Relaxed structures: Sc2Pt3CuSi4

One point defect at a time was put into Sc2Pt3CuSi4: Pt-on-Sc antisite; Si-on-Pt antisite (5-fold site); Sc-on-Pt antisite (5-fold site). The perfect cell has 40 atoms. Its lattice was held, and the atoms relaxed.

Sc2Pt3CuSi4 (P-4m2), relaxed in r2SCAN:
{"group": "P-4m2", "cell": {"a": 3.889, "c": 10.489}, "sites": [["Cu", "1b", 0.5, 0.5, 0], ["Pt", "1a", 0, 0, 0], ["Pt", "2g", 0, 0.5, 0.6374], ["Sc", "2g", 0, 0.5, 0.2297], ["Si", "1c", 0.5, 0.5, 0.5], ["Si", "1d", 0, 0, 0.5], ["Si", "2g", 0, 0.5, 0.862]]}

Sc2Pt3CuSi4 (P-4m2), relaxed in PBEsol:
{"group": "P-4m2", "cell": {"a": 3.845, "c": 10.574}, "sites": [["Cu", "1b", 0.5, 0.5, 0], ["Pt", "1a", 0, 0, 0], ["Pt", "2g", 0, 0.5, 0.6391], ["Sc", "2g", 0, 0.5, 0.2264], ["Si", "1c", 0.5, 0.5, 0.5], ["Si", "1d", 0, 0, 0.5], ["Si", "2g", 0, 0.5, 0.8612]]}

A neutral Pt-on-Sc antisite in Sc2Pt3CuSi4 (P-4m2), 40-atom cell, relaxed in r2SCAN:
40
Lattice="0 7.778 0 -7.778 0 0 3.889 3.889 10.4895" pbc="T T T"
Pt -3.889 0.039 0.098
Pt -3.889 3.85 0.098
Cu -5.842 5.833 0.07
Cu -1.936 5.833 0.07
Si -5.878 3.872 1.459
Si -1.9 3.872 1.459
Si -5.878 7.795 1.459
Si -1.9 7.795 1.459
Pt 0 1.944 2.088
Sc -3.889 5.833 2.443
Sc 0 5.833 2.408
Sc -3.889 1.944 2.473
Pt -5.93 3.795 3.807
Pt -1.848 3.795 3.807
Pt -5.93 7.872 3.807
Pt -1.848 7.872 3.807
Si -3.889 3.815 5.144
Si -3.889 7.852 5.144
Si -1.865 5.833 5.151
Si 1.865 5.833 5.151
Si 0 3.879 5.357
Si 0 7.788 5.357
Si -1.934 9.722 5.355
Si 1.934 9.722 5.355
Pt -3.889 5.833 6.465
Pt 0 5.833 6.742
Pt -3.889 9.722 6.748
Pt 0 9.722 6.81
Sc -1.917 3.864 8.075
Sc 1.917 3.864 8.075
Sc -1.917 7.803 8.075
Sc 1.917 7.803 8.075
Si -3.889 5.833 8.863
Si 0 5.833 9.077
Si -3.889 9.722 9.096
Si 0 9.722 9.164
Pt -3.889 3.925 10.433
Cu -1.983 5.833 10.415
Cu 1.983 5.833 10.415
Pt -3.889 7.742 10.433

A neutral Pt-on-Sc antisite in Sc2Pt3CuSi4 (P-4m2), 40-atom cell, relaxed in PBEsol:
40
Lattice="0 7.6907 0 -7.6907 0 0 3.8454 3.8454 10.5738" pbc="T T T"
Pt -3.845 0.037 0.1
Pt -3.845 3.808 0.1
Cu -5.774 5.768 0.07
Cu -1.917 5.768 0.07
Si -5.817 3.823 1.476
Si -1.874 3.823 1.476
Si -5.817 7.713 1.476
Si -1.874 7.713 1.476
Pt 0 1.923 2.127
Sc 0 5.768 2.413
Sc -3.845 1.923 2.474
Sc -3.845 5.768 2.46
Pt -5.875 3.74 3.818
Pt -1.816 3.74 3.818
Pt -5.875 7.796 3.818
Pt -1.816 7.796 3.818
Si -3.845 3.77 5.174
Si -1.844 5.768 5.18
Si 1.844 5.768 5.18
Si -3.845 7.766 5.174
Si 0 3.832 5.405
Si 0 7.704 5.405
Si -1.911 9.613 5.406
Si 1.911 9.613 5.406
Pt -3.845 5.768 6.529
Pt 0 5.768 6.807
Pt -3.845 9.613 6.822
Pt 0 9.613 6.885
Sc -1.897 3.822 8.155
Sc 1.897 3.822 8.155
Sc -1.897 7.714 8.155
Sc 1.897 7.714 8.155
Si -3.845 5.768 8.929
Si 0 5.768 9.14
Si -3.845 9.613 9.166
Si 0 9.613 9.231
Pt -3.845 3.884 10.521
Cu -1.956 5.768 10.494
Cu 1.956 5.768 10.494
Pt -3.845 7.652 10.521

A neutral Si-on-Pt antisite (5-fold site) in Sc2Pt3CuSi4 (P-4m2), 40-atom cell, relaxed in r2SCAN:
40
Lattice="0 7.778 0 -7.778 0 0 3.889 3.889 10.4895" pbc="T T T"
Cu -5.84 5.833 0.016
Cu -1.938 5.833 0.016
Si -5.839 3.881 1.448
Si -1.939 3.881 1.448
Si -5.839 7.786 1.448
Si -1.939 7.786 1.448
Sc -3.889 1.944 2.351
Sc 0 1.944 2.399
Sc -3.889 5.833 2.434
Sc 0 5.833 2.367
Pt -5.845 3.877 3.809
Pt -1.933 3.877 3.809
Pt -5.845 7.79 3.809
Pt -1.933 7.79 3.809
Si -5.813 1.944 5.235
Si -1.965 1.944 5.235
Si -3.889 3.902 5.238
Si 0 3.912 5.23
Si -5.821 5.833 5.238
Si -1.957 5.833 5.238
Si -3.889 7.765 5.238
Si 0 7.755 5.23
Pt -3.889 5.833 6.689
Pt 0 5.833 6.682
Pt -3.889 9.722 6.682
Si 0 9.722 6.761
Sc -1.96 3.909 8.093
Sc 1.96 3.909 8.093
Sc -1.96 7.758 8.093
Sc 1.96 7.758 8.093
Si -3.889 5.833 9.046
Si 0 5.833 9.046
Si -3.889 9.722 9.043
Si 0 9.722 9.082
Pt 0 3.895 10.488
Cu -1.947 5.833 10.475
Cu 1.947 5.833 10.475
Pt -3.889 7.785 10.474
Pt 0 7.772 10.488
Pt -3.889 11.66 10.474

A neutral Si-on-Pt antisite (5-fold site) in Sc2Pt3CuSi4 (P-4m2), 40-atom cell, relaxed in PBEsol:
40
Lattice="0 7.6907 0 -7.6907 0 0 3.8454 3.8454 10.5738" pbc="T T T"
Pt -3.845 0.008 0.003
Pt -3.845 3.837 0.003
Cu -5.776 5.768 0.019
Cu -1.915 5.768 0.019
Si -5.777 3.836 1.464
Si -1.914 3.836 1.464
Si -5.777 7.701 1.464
Si -1.914 7.701 1.464
Sc -3.845 1.923 2.359
Sc 0 1.923 2.418
Sc -3.845 5.768 2.438
Sc 0 5.768 2.375
Pt -5.778 3.834 3.818
Pt -1.912 3.834 3.818
Pt -5.778 7.702 3.818
Pt -1.912 7.702 3.818
Si -5.752 1.923 5.278
Si -1.939 1.923 5.278
Si -3.845 3.862 5.279
Si 0 3.864 5.273
Si -5.752 5.768 5.28
Si -1.939 5.768 5.28
Si -3.845 7.674 5.279
Si 0 7.672 5.273
Pt -3.845 9.613 6.75
Pt -3.845 5.768 6.768
Pt 0 5.768 6.751
Si 0 9.613 6.836
Sc -1.932 3.857 8.168
Sc 1.932 3.857 8.168
Sc -1.932 7.68 8.168
Sc 1.932 7.68 8.168
Si -3.845 5.768 9.114
Si 0 5.768 9.111
Si -3.845 9.613 9.108
Si 0 9.613 9.155
Pt -3.845 3.84 10.557
Cu -1.925 5.768 10.558
Cu 1.925 5.768 10.558
Pt -3.845 7.696 10.557

A neutral Sc-on-Pt antisite (5-fold site) in Sc2Pt3CuSi4 (P-4m2), 40-atom cell, relaxed in r2SCAN:
40
Lattice="0 7.778 0 -7.778 0 0 3.889 3.889 10.4895" pbc="T T T"
Cu -5.824 1.926 0.033
Cu -1.95 1.934 0.022
Pt -0.028 3.917 0.037
Pt -0.008 7.765 0.013
Cu -1.955 5.855 0.082
Pt -3.854 7.761 0.08
Si -5.85 3.857 1.419
Si -1.982 3.862 1.4
Si -5.849 7.766 1.403
Si -1.909 7.81 1.535
Sc -3.896 5.802 2.347
Sc -3.878 1.907 2.382
Sc 0.004 1.935 2.44
Sc -0.042 5.871 2.399
Pt -2.222 3.939 3.713
Pt -5.751 7.485 3.697
Pt -5.846 3.843 3.772
Pt -1.85 7.887 3.911
Si -0.176 4.17 4.772
Si -5.627 9.508 4.819
Si -1.944 5.878 5.246
Si 1.974 5.739 5.336
Si -3.851 7.786 5.251
Si -2.092 2.078 5.39
Si -3.98 3.912 5.351
Si 0.15 7.682 5.357
Sc 0.365 10.144 6.509
Pt 0.008 5.568 6.733
Pt -4.198 9.731 6.743
Pt -3.837 5.884 6.752
Sc -1.919 7.82 7.989
Sc -2.026 3.851 8.125
Sc 1.896 7.677 8.113
Sc 2.061 4.041 8.312
Si -0.012 9.743 9.037
Si -0.031 5.795 9.081
Si -3.846 5.887 9.105
Si -3.907 9.693 9.071
Pt -0.027 7.782 10.442
Cu -1.949 9.711 10.45

A neutral Sc-on-Pt antisite (5-fold site) in Sc2Pt3CuSi4 (P-4m2), 40-atom cell, relaxed in PBEsol:
40
Lattice="0 7.6907 0 -7.6907 0 0 3.8454 3.8454 10.5738" pbc="T T T"
Cu -5.766 1.907 0.047
Cu -1.934 1.917 0.014
Pt -0.022 3.868 0.047
Pt -0.007 7.679 0.002
Cu -1.936 5.78 0.053
Pt -3.833 7.68 0.062
Si -1.967 3.817 1.417
Si -5.8 7.676 1.432
Si -5.783 3.822 1.452
Si -1.896 7.713 1.515
Sc -3.844 5.76 2.345
Sc -3.849 1.866 2.385
Sc -0.069 5.782 2.403
Sc -0.006 1.913 2.465
Pt -2.221 3.871 3.727
Pt -5.729 7.387 3.729
Pt -5.758 3.838 3.801
Pt -1.844 7.779 3.879
Si -0.187 4.073 4.828
Si -5.561 9.412 4.848
Si -1.931 5.806 5.256
Si -3.809 7.684 5.263
Si -1.964 2.026 5.427
Si -3.921 3.869 5.428
Si 1.951 5.685 5.42
Si 0.104 7.663 5.417
Sc 0.446 10.07 6.624
Pt -0.016 5.52 6.785
Pt -3.774 5.835 6.833
Pt -4.112 9.598 6.789
Sc -1.885 7.749 8.075
Sc -1.999 3.798 8.203
Sc 1.87 7.596 8.198
Sc 2.042 3.997 8.402
Si -0.042 5.735 9.135
Si -3.86 9.576 9.126
Si -0.016 9.628 9.101
Si -3.799 5.827 9.176
Pt -0.036 7.689 10.533
Cu -1.933 9.605 10.546
